Relaxed structures: Pt4GeSi3

In Pt4GeSi3, every Pt atom was replaced by Co, Ni, Pd or Ir. Each began in the structure of Pt4GeSi3, and the atoms and the lattice relaxed within its symmetry.

Co4GeSi3 (Pm), spin-polarized, relaxed in PBE (GPAW):
{"group": "Pm", "cell": {"a": 5.391, "b": 2.968, "c": 6.054, "beta": 90.12}, "sites": [["Co", "1a", 0.5083, 0, 0.3094], ["Co", "1a", 0.9964, 0, 0.2016], ["Co", "1b", 0.4986, 0.5, 0.6945], ["Co", "1b", 0.9927, 0.5, 0.7967], ["Ge", "1b", 0.3092, 0.5, 0.0604], ["Si", "1a", 0.1888, 0, 0.5592], ["Si", "1a", 0.6933, 0, 0.9373], ["Si", "1b", 0.8127, 0.5, 0.4409]]}
